Relaxed structures: InGaSb2Se2Te4

In InGaSb2Se2Te4, every Ga atom was replaced by Sc, As or Bi. Each began in the structure of InGaSb2Se2Te4, and the atoms and the lattice relaxed within its symmetry.

InGaSb2Se2Te4 (Pm), relaxed in r2SCAN+D3(BJ) (our DFT code):
{"group": "Pm", "cell": {"a": 7.167, "b": 4.05, "c": 10.187, "beta": 100.99}, "sites": [["Ga", "1b", 0.9356, 0.5, 0.2233], ["In", "1a", 0.4055, 0, 0.2021], ["Sb", "1a", 0.601, 0, 0.791], ["Sb", "1b", 0.1076, 0.5, 0.8227], ["Se", "1a", 0.787, 0, 0.3279], ["Se", "1b", 0.2737, 0.5, 0.3409], ["Te", "1a", 0.2095, 0, 0.64], ["Te", "1a", 0.9794, 0, 0.0257], ["Te", "1b", 0.4852, 0.5, 0.0062], ["Te", "1b", 0.7156, 0.5, 0.6202]]}

InGaSb2Se2Te4 (Pm), relaxed in BEEF-vdW (VASP):
{"group": "Pm", "cell": {"a": 7.388, "b": 4.128, "c": 10.455, "beta": 100.06}, "sites": [["Ga", "1b", 0.943, 0.5, 0.2181], ["In", "1a", 0.4263, 0, 0.2083], ["Sb", "1a", 0.5992, 0, 0.7949], ["Sb", "1b", 0.1031, 0.5, 0.8209], ["Se", "1a", 0.7947, 0, 0.3284], ["Se", "1b", 0.2746, 0.5, 0.3365], ["Te", "1a", 0.21, 0, 0.6431], ["Te", "1a", 0.9636, 0, 0.0188], ["Te", "1b", 0.4706, 0.5, 0.0044], ["Te", "1b", 0.7149, 0.5, 0.6266]]}

InGaSb2Se2Te4 (Pm), relaxed in LDA (CP2K):
{"group": "Pm", "cell": {"a": 7.085, "b": 4.059, "c": 9.77, "beta": 102.32}, "sites": [["Ga", "1b", 0.9243, 0.5, 0.2259], ["In", "1a", 0.4027, 0, 0.2091], ["Sb", "1a", 0.6, 0, 0.7906], ["Sb", "1b", 0.1054, 0.5, 0.8136], ["Se", "1a", 0.7896, 0, 0.3418], ["Se", "1b", 0.2741, 0.5, 0.3532], ["Te", "1a", 0.2054, 0, 0.6228], ["Te", "1a", 0.9875, 0, 0.0238], ["Te", "1b", 0.4979, 0.5, 0.0104], ["Te", "1b", 0.7131, 0.5, 0.6089]]}

ScInSb2Se2Te4 (Pm), relaxed in rVV10 (our DFT code):
{"group": "Pm", "cell": {"a": 7.37, "b": 4.207, "c": 10.209, "beta": 103.23}, "sites": [["In", "1a", 0.4132, 0, 0.22], ["Sb", "1a", 0.6059, 0, 0.8063], ["Sb", "1b", 0.0986, 0.5, 0.7947], ["Sc", "1b", 0.8999, 0.5, 0.2072], ["Se", "1a", 0.7919, 0, 0.3412], ["Se", "1b", 0.2682, 0.5, 0.3419], ["Te", "1a", 0.211, 0, 0.6231], ["Te", "1a", 0.9925, 0, 0.0172], ["Te", "1b", 0.5081, 0.5, 0.0216], ["Te", "1b", 0.7107, 0.5, 0.6268]]}

ScInSb2Se2Te4 (Pm), relaxed in BEEF-vdW (VASP):
{"group": "Pm", "cell": {"a": 7.385, "b": 4.188, "c": 10.597, "beta": 101.81}, "sites": [["In", "1a", 0.4223, 0, 0.2205], ["Sb", "1a", 0.6139, 0, 0.8197], ["Sb", "1b", 0.1027, 0.5, 0.7977], ["Sc", "1b", 0.8925, 0.5, 0.1956], ["Se", "1a", 0.789, 0, 0.3298], ["Se", "1b", 0.2579, 0.5, 0.3235], ["Te", "1a", 0.218, 0, 0.6354], ["Te", "1a", 0.9836, 0, 0.0101], ["Te", "1b", 0.5016, 0.5, 0.0219], ["Te", "1b", 0.7185, 0.5, 0.6457]]}

ScInSb2Se2Te4 (Pm), relaxed in LDA (CP2K):
{"group": "Pm", "cell": {"a": 7.161, "b": 4.087, "c": 9.922, "beta": 103.57}, "sites": [["In", "1a", 0.4089, 0, 0.2169], ["Sb", "1a", 0.6039, 0, 0.8054], ["Sb", "1b", 0.0991, 0.5, 0.7978], ["Sc", "1b", 0.9009, 0.5, 0.2086], ["Se", "1a", 0.7906, 0, 0.3422], ["Se", "1b", 0.271, 0.5, 0.3443], ["Te", "1a", 0.2094, 0, 0.6213], ["Te", "1a", 0.9964, 0, 0.0187], ["Te", "1b", 0.5101, 0.5, 0.0211], ["Te", "1b", 0.7097, 0.5, 0.6237]]}

InAsSb2Se2Te4 (Pm), relaxed in rVV10 (our DFT code):
{"group": "Pm", "cell": {"a": 7.305, "b": 4.235, "c": 10.09, "beta": 103.59}, "sites": [["As", "1b", 0.8989, 0.5, 0.2021], ["In", "1a", 0.4112, 0, 0.2226], ["Sb", "1a", 0.6036, 0, 0.8032], ["Sb", "1b", 0.0984, 0.5, 0.7965], ["Se", "1a", 0.7935, 0, 0.3498], ["Se", "1b", 0.2714, 0.5, 0.3504], ["Te", "1a", 0.0021, 0, 0.0189], ["Te", "1a", 0.2075, 0, 0.6192], ["Te", "1b", 0.5064, 0.5, 0.0188], ["Te", "1b", 0.707, 0.5, 0.6184]]}

InAsSb2Se2Te4 (Pm), relaxed in BEEF-vdW (VASP):
{"group": "Pm", "cell": {"a": 7.283, "b": 4.207, "c": 10.464, "beta": 103.38}, "sites": [["As", "1b", 0.8858, 0.5, 0.1872], ["In", "1a", 0.4098, 0, 0.226], ["Sb", "1a", 0.6071, 0, 0.8153], ["Sb", "1b", 0.097, 0.5, 0.7992], ["Se", "1a", 0.7915, 0, 0.331], ["Se", "1b", 0.2709, 0.5, 0.3408], ["Te", "1a", 0.0049, 0, 0.0158], ["Te", "1a", 0.2136, 0, 0.6317], ["Te", "1b", 0.5084, 0.5, 0.0183], ["Te", "1b", 0.711, 0.5, 0.6348]]}

InAsSb2Se2Te4 (Pm), relaxed in LDA (CP2K):
{"group": "Pm", "cell": {"a": 7.093, "b": 4.115, "c": 9.733, "beta": 103.74}, "sites": [["As", "1b", 0.9004, 0.5, 0.205], ["In", "1a", 0.4091, 0, 0.2205], ["Sb", "1a", 0.6019, 0, 0.7999], ["Sb", "1b", 0.0992, 0.5, 0.7993], ["Se", "1a", 0.7939, 0, 0.3532], ["Se", "1b", 0.2729, 0.5, 0.3541], ["Te", "1a", 0.003, 0, 0.0213], ["Te", "1a", 0.2054, 0, 0.6155], ["Te", "1b", 0.508, 0.5, 0.0196], ["Te", "1b", 0.706, 0.5, 0.6116]]}

InBiSb2Se2Te4 (Pm), relaxed in r2SCAN+D3(BJ) (our DFT code):
{"group": "Pm", "cell": {"a": 7.316, "b": 4.213, "c": 10.269, "beta": 103.48}, "sites": [["Bi", "1b", 0.8988, 0.5, 0.2063], ["In", "1a", 0.4057, 0, 0.2099], ["Sb", "1a", 0.604, 0, 0.8079], ["Sb", "1b", 0.101, 0.5, 0.7989], ["Se", "1a", 0.7693, 0, 0.3533], ["Se", "1b", 0.294, 0.5, 0.3413], ["Te", "1a", 0.0077, 0, 0.0043], ["Te", "1a", 0.2144, 0, 0.63], ["Te", "1b", 0.4947, 0.5, 0.0119], ["Te", "1b", 0.7104, 0.5, 0.6363]]}

InBiSb2Se2Te4 (Pm), relaxed in rVV10 (our DFT code):
{"group": "Pm", "cell": {"a": 7.488, "b": 4.32, "c": 10.197, "beta": 103.74}, "sites": [["Bi", "1b", 0.8996, 0.5, 0.2092], ["In", "1a", 0.4096, 0, 0.2183], ["Sb", "1a", 0.6032, 0, 0.8035], ["Sb", "1b", 0.098, 0.5, 0.79], ["Se", "1a", 0.7758, 0, 0.364], ["Se", "1b", 0.2943, 0.5, 0.3526], ["Te", "1a", 0.0068, 0, 0.0043], ["Te", "1a", 0.2112, 0, 0.6188], ["Te", "1b", 0.4943, 0.5, 0.013], ["Te", "1b", 0.7072, 0.5, 0.6265]]}

InBiSb2Se2Te4 (Pm), relaxed in BEEF-vdW (VASP):
{"group": "Pm", "cell": {"a": 7.501, "b": 4.28, "c": 10.595, "beta": 102.03}, "sites": [["Bi", "1b", 0.893, 0.5, 0.1966], ["In", "1a", 0.4258, 0, 0.2226], ["Sb", "1a", 0.6156, 0, 0.8186], ["Sb", "1b", 0.1007, 0.5, 0.7885], ["Se", "1a", 0.7774, 0, 0.3538], ["Se", "1b", 0.2808, 0.5, 0.335], ["Te", "1a", 0.2169, 0, 0.6289], ["Te", "1a", 0.9917, 0, 0.9947], ["Te", "1b", 0.4851, 0.5, 0.0169], ["Te", "1b", 0.7129, 0.5, 0.6445]]}

InBiSb2Se2Te4 (Pm), relaxed in LDA (CP2K):
{"group": "Pm", "cell": {"a": 7.284, "b": 4.202, "c": 9.845, "beta": 103.97}, "sites": [["Bi", "1b", 0.9004, 0.5, 0.2107], ["In", "1a", 0.4083, 0, 0.217], ["Sb", "1a", 0.6022, 0, 0.8026], ["Sb", "1b", 0.0979, 0.5, 0.7906], ["Se", "1a", 0.7758, 0, 0.3683], ["Se", "1b", 0.297, 0.5, 0.3559], ["Te", "1a", 0.0091, 0, 0.0056], ["Te", "1a", 0.2096, 0, 0.6146], ["Te", "1b", 0.4943, 0.5, 0.0136], ["Te", "1b", 0.7053, 0.5, 0.621]]}
